Relaxed structures: AgBiS2

One point defect at a time was put into AgBiS2: S vacancy; Bi-on-Ag antisite; Ag-on-Bi antisite. The perfect cell has 28 atoms. Its lattice was held, and the atoms relaxed.

A neutral S vacancy in AgBiS2 (R-3m), 28-atom cell, relaxed in PBE (GPAW):
27
Lattice="6.0705 -1.1683 -6.3572 4.047 4.6731 6.3572 2.0235 -5.8414 6.3572" pbc="T T T"
Ag 6.144 -3.406 -0.179
Ag 8.083 -0.109 -0.12
Ag 4.072 -0.003 -0.037
S 4.252 -2.295 1.027
S 8.164 -2.218 1.502
S 5.989 -5.992 1.646
S 1.925 1.118 1.581
S 6.266 1.146 1.641
S 10.142 1.313 1.725
Bi 4.031 -4.664 3.109
Bi 6.092 -1.212 3.099
Bi 10.087 -1.177 3.166
Bi 4.048 2.352 3.168
Bi 8.134 -4.965 3.31
Bi 8.123 2.32 3.294
Bi 1.752 -0.898 3.449
S 5.909 3.671 4.721
S 10.122 -3.617 4.825
S 8.015 -0.203 4.757
S 6.028 -3.684 4.927
S 4.199 0.143 4.874
S 1.955 -3.426 4.963
Ag 8.043 -2.397 6.327
Ag 4.058 -2.325 6.278
Ag 12.074 -2.281 6.313
Ag 6.148 1.22 6.402
S 6.051 -1.162 7.855

A neutral Bi-on-Ag antisite in AgBiS2 (R-3m), 28-atom cell, relaxed in PBE (GPAW):
{"group": "R-3", "cell": {"a": 10.707, "c": 19.072}, "sites": [["Ag", "18f", 0.0418, 0.2348, 0.6661], ["Bi", "3a", 0, 0, 0], ["Bi", "3b", 0, 0, 0.5], ["Bi", "18f", 0.0554, 0.2401, 0.1698], ["S", "6c", 0, 0, 0.256], ["S", "18f", 0.0412, 0.2365, 0.4144], ["S", "18f", 0.0477, 0.24, 0.9183]]}

A neutral Ag-on-Bi antisite in AgBiS2 (R-3m), 28-atom cell, relaxed in PBE (GPAW):
{"group": "P-1", "cell": {"a": 8.867, "b": 8.867, "c": 8.867, "alpha": 74.28, "beta": 74.28, "gamma": 74.28}, "sites": [["Ag", "1d", 0.5, 0, 0], ["Ag", "1g", 0, 0.5, 0.5], ["Ag", "2i", 0.1598, 0.7861, 0.0653], ["Ag", "2i", 0.2919, 0.0705, 0.6338], ["Ag", "2i", 0.4347, 0.3787, 0.211], ["Bi", "2i", 0.0697, 0.1387, 0.2807], ["Bi", "2i", 0.2115, 0.4183, 0.8584], ["Bi", "2i", 0.3565, 0.72, 0.4193], ["S", "2i", 0.0318, 0.8098, 0.3986], ["S", "2i", 0.105, 0.4574, 0.181], ["S", "2i", 0.1372, 0.1296, 0.954], ["S", "2i", 0.2643, 0.7718, 0.7273], ["S", "2i", 0.3203, 0.3712, 0.532], ["S", "2i", 0.4013, 0.0237, 0.2925], ["S", "2i", 0.4606, 0.6968, 0.0776]]}
